Magnetic moments of Sc3CoGe3 (Pnma)

The starting structure is that of Sc3RhSi3 (Pnma), with Rh replaced by Co, and Si replaced by Ge.

Method
VASP relaxed the atoms and the lattice in PBE, with PBE PAW potentials (Sc_sv, Co, Ge_d), a 520 eV cutoff, Gaussian smearing of 0.1 eV and 2×7×3 k-points along the computed cell's own vectors. The spins are collinear and spin–orbit coupling is left out, so no moment has an orbital part. An atom's moment is the part within a sphere round it, so the atoms' moments needn't add up to the cell's.

Computing times, on virtual CPUs of a shared Intel Xeon server
Method | k-points | Work | Runs | Total CPU time
PBE (VASP) | 2×7×3 | 1 cell of 28 atoms, relaxed | 4 | 9 h
A total includes any relaxation, mostly from another method's geometry, and further runs for band edges, spin states, other properties or references, whose cells and meshes can differ.

The PBE formation energy is against the pure elements, each relaxed by the same method, and has no fitted corrections. In a test on known compounds, such values lay typically 0.05 eV per atom from measured enthalpies, and over 0.18 in one case of ten. It doesn't show whether the crystal is stable against other compounds.

Structure
The crystal is orthorhombic, Pnma (No. 62), with a = 11.889 Å, b = 4.046 Å, c = 10.274 Å. These and the sites are of the conventional cell, and the computed one has 28 atoms.

Element | Site | Position | Spin moment in PBE (μB)
Sc | 4c | 0.0233, 1/4, 0.1209 | 0.00
Sc | 4c | 0.0997, 1/4, 0.4205 | 0.00
Sc | 4c | 0.2992, 1/4, 0.1560 | 0.00
Co | 4c | 0.1705, 1/4, 0.8874 | 0.00
Ge | 4c | 0.1782, 3/4, 0.0036 | 0.00
Ge | 4c | 0.1650, 3/4, 0.2567 | 0.00
Ge | 4c | 0.0483, 1/4, 0.6919 | 0.00

Results
Property | Method and value
Net spin moment of the 28-atom cell | PBE gives 0.00 μB
Formation energy | PBE gives −0.752 eV/atom
Volume | PBE gives 17.65 Å³ per atom

In PBE the state given has no atom with a moment of 0.1 μB or more, and no gap or one of under 0.1 eV. Its spins started with sizes of 2.5 μB on Co. The crystal was first relaxed from a start with parallel spins, and two other patterns of signs were then tried at that geometry. Both ended with much the same moments as the first. An order that wasn't tried may lie lower. The relaxation kept the symmetry of the atoms and their starting spins. Any distortions of under 0.02 Å were then averaged out.